Relaxed structures: MgCdS2

In MgCdS2, every S atom was replaced by Se or Te. Each began in the structure of MgCdS2, and the atoms and the lattice relaxed within its symmetry.

MgCdSe2 (P-4m2), held on the lattice of MgCdS2, relaxed in r2SCAN (VASP):
{"group": "P-4m2", "cell": {"a": 4.086, "c": 5.739}, "sites": [["Cd", "1c", 0.5, 0.5, 0.5], ["Mg", "1a", 0, 0, 0], ["Se", "2g", 0, 0.5, 0.2351]]}

MgCdSe2 (P-4m2), held on the lattice of MgCdS2, relaxed in PBEsol (Quantum ESPRESSO):
{"group": "P-4m2", "cell": {"a": 4.073, "c": 5.694}, "sites": [["Cd", "1c", 0.5, 0.5, 0.5], ["Mg", "1a", 0, 0, 0], ["Se", "2g", 0, 0.5, 0.2372]]}

MgCdSe2 (P-4m2), held on the lattice of MgCdS2, relaxed in LAK (VASP):
{"group": "P-4m2", "cell": {"a": 4.12, "c": 5.785}, "sites": [["Cd", "1c", 0.5, 0.5, 0.5], ["Mg", "1a", 0, 0, 0], ["Se", "2g", 0, 0.5, 0.2321]]}
